NbAgCo3Ni (R3m)

NbAgCo3Ni was built from NbRhCo4 (F-43m) by replacing Rh by Ag, then replacing 25% of the Co by Ni in an ordered pattern.

PBEsol: plane-wave DFT, gave the structure
MACE-MPA-0: machine-learned potential, relaxed for itself
r2SCAN: meta-GGA DFT, relaxed for itself

Computing times, on virtual CPUs of a shared AMD EPYC server
Method | k-points | One run
PBEsol | 9×9×9 | 79 s on 1 CPU
r2SCAN | 9×9×9 | 79 s on 1 CPU
MACE-MPA-0 | n/a | under 1 s on 1 CPU
PBEsol+DMFT (w2dynamics) | 10×10×10 | not given
One run is the wall time to compute the 6-atom cell from scratch, at fixed geometry with those k-points, plus any analysis of its bands, orbitals and charges, which differs between methods. DMFT's k-points and times are for primitive cells, which can have fewer atoms, and one run covers its bands and all the iterations of its loop.

The density of states is a broadened average over interpolated bands, and can be 20% or more from the value at the Fermi level itself. Bulk NbAgCo3Ni was computed with parallel spins. At its relaxed geometry under PBEsol, one antiparallel start ends within 15 meV per magnetic atom, so the true order is left open.

The crystal is trigonal (R3m). Its primitive cell in JSON:
{"lattice_angstrom": [[0.0, 3.3037, 3.3037], [3.3395, -0.0358, 3.3395], [3.3037, 3.3037, 0.0]], "species": ["Ni", "Co", "Co", "Co", "Nb", "Ag"], "fractional": [[0.3759, 0.8723, 0.3759], [0.3756, 0.3733, 0.8755], [0.3756, 0.3733, 0.3756], [0.8755, 0.3733, 0.3756], [0.9977, 0.007, 0.9977], [0.7498, 0.7507, 0.7498]]}

At 0 K, PBEsol finds no imaginary vibration at the zone centre. Its PBEsol energy of mixing from NbAgCo4 and NbAgNi4 in the F-43m structure is +6 meV/atom.

Property | Method and value
Formation energy (eV/atom) | PBEsol gives −0.050, MACE-MPA-0 gives −0.022
Spin moment per atom (μB) | PBEsol gives 0.38, r2SCAN gives 0.70
Volume per atom (Å³) | PBEsol gives 12.21, MACE-MPA-0 gives 12.84
Bulk modulus (GPa) | PBEsol gives 219, MACE-MPA-0 gives 202
Density of states within 0.4 eV of E_F (states/eV per atom) | PBEsol gives 1.11, r2SCAN gives 0.81

It has no band gap in PBEsol, and the states at the Fermi level are mainly Co d. Dynamical mean-field theory (PBEsol+DMFT in w2dynamics; U = 7.3 eV and J = 0.88 eV on Co d; U = 3 eV and J = 0.48 eV on Nb d; U = 8.5 eV and J = 0.93 eV on Ni d) describes the paramagnet at 600 K. Such results depend on U and J. The paramagnet is a Fermi liquid. It has a mass enhancement of 1.7 and no large unscreened d moment.